Relaxed structures: Hg4Te3Se

In Hg4Te3Se, one Se atom in 4 was replaced by S, As or Sb. All runs used one cell of 32 atoms, in which the atoms and the lattice relaxed.

S substituting for Se in Hg4Te3Se (P-43m), 1 in 4, relaxed in r2SCAN (VASP):
{"group": "I-43m", "cell": {"a": 12.935}, "sites": [["Hg", "8c", 0.1171, 0.1171, 0.8829], ["Hg", "24g", 0.1213, 0.3783, 0.6217], ["S", "2a", 0, 0, 0], ["Se", "6b", 0, 0, 0.5], ["Te", "24g", 0.0005, 0.2489, 0.7511]]}

S substituting for Se in Hg4Te3Se (P-43m), 1 in 4, relaxed in PBEsol (VASP):
{"group": "I-43m", "cell": {"a": 12.821}, "sites": [["Hg", "8c", 0.117, 0.117, 0.883], ["Hg", "24g", 0.1213, 0.3783, 0.6217], ["S", "2a", 0, 0, 0], ["Se", "6b", 0, 0, 0.5], ["Te", "24g", 0.0005, 0.2488, 0.7512]]}

As substituting for Se in Hg4Te3Se (P-43m), 1 in 4, relaxed in r2SCAN (VASP):
{"group": "I-43m", "cell": {"a": 12.938}, "sites": [["As", "2a", 0, 0, 0], ["Hg", "8c", 0.1151, 0.1151, 0.8849], ["Hg", "24g", 0.1202, 0.1202, 0.3759], ["Se", "6b", 0, 0, 0.5], ["Te", "24g", 0.0031, 0.2502, 0.7498]]}

As substituting for Se in Hg4Te3Se (P-43m), 1 in 4, relaxed in PBEsol (VASP):
{"group": "I-43m", "cell": {"a": 12.822}, "sites": [["As", "2a", 0, 0, 0], ["Hg", "8c", 0.1158, 0.1158, 0.8842], ["Hg", "24g", 0.1204, 0.1204, 0.3764], ["Se", "6b", 0, 0, 0.5], ["Te", "24g", 0.0028, 0.2501, 0.7499]]}

Sb substituting for Se in Hg4Te3Se (P-43m), 1 in 4, relaxed in r2SCAN (VASP):
{"group": "I-43m", "cell": {"a": 12.991}, "sites": [["Hg", "8c", 0.1212, 0.1212, 0.8788], ["Hg", "24g", 0.1194, 0.1194, 0.3757], ["Sb", "2a", 0, 0, 0], ["Se", "6b", 0, 0, 0.5], ["Te", "24g", 0.0024, 0.252, 0.748]]}

Sb substituting for Se in Hg4Te3Se (P-43m), 1 in 4, relaxed in PBEsol (VASP):
{"group": "I-43m", "cell": {"a": 12.874}, "sites": [["Hg", "8c", 0.1219, 0.1219, 0.8781], ["Hg", "24g", 0.1196, 0.1196, 0.3763], ["Sb", "2a", 0, 0, 0], ["Se", "6b", 0, 0, 0.5], ["Te", "24g", 0.002, 0.2518, 0.7482]]}
